Relaxed structures: GeSi2

In GeSi2, one Si atom in 16 (site 4 of 8) was replaced by B or Sb. All runs used one cell of 24 atoms, in which the atoms and the lattice relaxed.

GeSi2 (Pm), relaxed in optB88-vdW (CP2K):
{"group": "Pm", "cell": {"a": 6.816, "b": 3.936, "c": 9.627, "beta": 90.0}, "sites": [["Ge", "1a", 0.0011, 0, 0.2567], ["Ge", "1a", 0.3383, 0, 0.1653], ["Ge", "1b", 0.8285, 0.5, 0.1685], ["Ge", "1b", 0.8322, 0.5, 0.91], ["Si", "1a", 0.0007, 0, 0.5084], ["Si", "1a", 0.3345, 0, 0.912], ["Si", "1a", 0.6608, 0, 0.8267], ["Si", "1a", 0.6647, 0, 0.5811], ["Si", "1b", 0.1686, 0.5, 0.5855], ["Si", "1b", 0.1726, 0.5, 0.8315], ["Si", "1b", 0.4989, 0.5, 0.2542], ["Si", "1b", 0.4992, 0.5, 0.5001]]}

B substituting for Si (site 4 of 8) in GeSi2 (Pm), 1 in 16, relaxed in r2SCAN (VASP):
24
Lattice="-6.6534 -3.8474 0.0001 6.6534 -3.8474 -0.0001 -0.0001 3.8474 9.4692" pbc="T T T"
Ge 1.148 -5.788 1.5
Ge -2.279 -3.847 1.519
Ge 4.399 -3.847 1.545
Ge 1.148 -1.907 1.5
Ge 0.002 -3.847 2.394
Si -3.333 -1.917 2.446
Si 3.32 -1.931 2.446
Ge -0.002 0 2.438
Si 0.046 -3.847 4.803
Si 3.307 -1.964 4.786
Si -3.347 -1.883 4.786
Si -0.003 0 4.809
Si 2.241 0 5.529
Si -1.121 -1.939 5.551
Si 5.533 -1.909 5.551
Si 2.231 -3.847 5.765
B -4.387 0 7.824
Si -1.13 -1.902 7.892
Si 2.224 0 7.859
Si -1.13 1.902 7.892
Ge 1.215 -2.098 8.534
Ge 1.215 2.098 8.534
Si -2.426 0 8.567
Si 4.434 0 8.629

B substituting for Si (site 4 of 8) in GeSi2 (Pm), 1 in 16, relaxed in PBEsol (GPAW):
24
Lattice="-6.655 -3.849 -0.0003 6.655 -3.849 0.0003 0.0004 3.849 9.4784" pbc="T T T"
Ge 1.149 -5.791 1.494
Ge -2.281 -3.849 1.515
Ge 4.401 -3.849 1.541
Ge 1.149 -1.907 1.494
Ge 0.003 -3.849 2.394
Ge -0.001 0 2.447
Si -3.334 -1.917 2.455
Si 3.321 -1.932 2.455
Si 0.052 -3.849 4.809
Si 3.305 -1.97 4.795
Si -3.35 -1.879 4.795
Si -0.004 0 4.824
Si 2.245 0 5.534
Si -1.122 -1.942 5.559
Si 5.533 -1.907 5.559
Si 2.231 -3.849 5.783
B -4.389 0 7.832
Si -1.129 -1.898 7.902
Si 2.223 0 7.867
Si -1.129 1.898 7.902
Ge 1.221 -2.108 8.534
Ge 1.221 2.108 8.534
Si -2.438 0 8.567
Si 4.436 0 8.629

B substituting for Si (site 4 of 8) in GeSi2 (Pm), 1 in 16, relaxed in optB88-vdW (CP2K):
24
Lattice="-6.7174 -3.885 0.0008 6.7174 -3.885 -0.0008 -0.0012 3.885 9.562" pbc="T T T"
Ge 1.164 -5.844 1.512
Ge -2.31 -3.885 1.53
Ge 1.164 -1.926 1.512
Ge 4.436 -3.885 1.558
Ge -0.001 -3.885 2.436
Si 3.352 -1.95 2.482
Si -3.365 -1.935 2.483
Ge -0.002 0 2.482
Si 3.34 -1.981 4.836
Si -3.378 -1.904 4.837
Si 0.044 -3.885 4.876
Si -0.005 0 4.881
Si -1.136 -1.958 5.612
Si 5.581 -1.927 5.611
Si 2.266 0 5.58
Si 2.258 -3.885 5.815
B -4.414 0 7.879
Si 2.253 0 7.923
Si -1.153 -1.922 7.966
Si -1.153 1.922 7.966
Ge 1.228 -2.12 8.597
Si -2.452 0 8.634
Ge 1.228 2.12 8.597
Si 4.472 0 8.7

Sb substituting for Si (site 4 of 8) in GeSi2 (Pm), 1 in 16, relaxed in r2SCAN (VASP):
24
Lattice="-6.8116 -3.9329 -0.0053 6.8116 -3.9329 0.0053 0.0075 3.9329 9.5709" pbc="T T T"
Ge -2.284 -3.933 1.602
Ge 4.516 -3.933 1.583
Ge 1.161 -5.888 1.664
Ge 1.161 -1.978 1.664
Si -3.387 -1.967 2.403
Si 3.424 -1.965 2.409
Ge -0.012 0 2.445
Ge -0.015 -3.933 2.49
Si -3.382 -1.986 4.761
Si 3.43 -1.947 4.766
Si 0.001 0 4.847
Si -0.023 -3.933 4.875
Si 2.286 -3.933 5.367
Si 2.281 0 5.542
Si -1.138 -1.956 5.586
Si 5.673 -1.977 5.592
Si -1.177 -1.979 7.943
Sb -4.511 0 7.932
Si 2.34 0 7.899
Si -1.177 1.979 7.943
Si 4.545 0 8.741
Ge 1.056 -1.801 8.792
Si -2.103 0 8.793
Ge 1.056 1.801 8.792

Sb substituting for Si (site 4 of 8) in GeSi2 (Pm), 1 in 16, relaxed in PBEsol (GPAW):
24
Lattice="-6.8171 -3.9355 -0.0065 6.8171 -3.9355 0.0065 0.0092 3.9355 9.5698" pbc="T T T"
Ge -2.285 -3.936 1.601
Ge 4.52 -3.936 1.586
Ge 1.162 -5.892 1.665
Ge 1.162 -1.979 1.665
Si -3.39 -1.968 2.407
Si 3.428 -1.967 2.413
Ge -0.012 0 2.446
Ge -0.015 -3.936 2.491
Si -3.383 -1.988 4.763
Si 3.434 -1.947 4.77
Si -0.023 -3.936 4.883
Si 0.003 0 4.852
Si 2.29 -3.936 5.368
Si 2.284 0 5.537
Si -1.139 -1.957 5.584
Si 5.678 -1.979 5.59
Si -1.181 -1.983 7.938
Sb -4.513 0 7.928
Si 2.351 0 7.892
Si -1.181 1.983 7.938
Si 4.551 0 8.74
Ge 1.058 -1.801 8.789
Si -2.106 0 8.786
Ge 1.058 1.801 8.789

Sb substituting for Si (site 4 of 8) in GeSi2 (Pm), 1 in 16, relaxed in optB88-vdW (CP2K):
24
Lattice="-6.8989 -3.9753 -0.007 6.8989 -3.9753 0.007 0.0099 3.9753 9.6745" pbc="T T T"
Ge -2.314 -3.975 1.613
Ge 4.571 -3.975 1.598
Ge 1.182 -5.95 1.698
Ge 1.182 -2.001 1.698
Si -3.428 -1.989 2.432
Si 3.471 -1.986 2.439
Ge -0.018 -3.975 2.531
Ge -0.013 0 2.491
Si -3.421 -2.011 4.805
Si 3.478 -1.965 4.812
Si -0.023 -3.975 4.943
Si 0.004 0 4.927
Si 2.317 -3.975 5.41
Si 2.315 0 5.601
Si -1.154 -1.979 5.653
Si 5.744 -1.996 5.66
Si -1.199 -1.997 8.022
Sb -4.561 0 8
Si 2.383 0 7.971
Si -1.199 1.997 8.022
Si 4.602 0 8.822
Ge 1.069 -1.813 8.882
Si -2.129 0 8.871
Ge 1.069 1.813 8.882
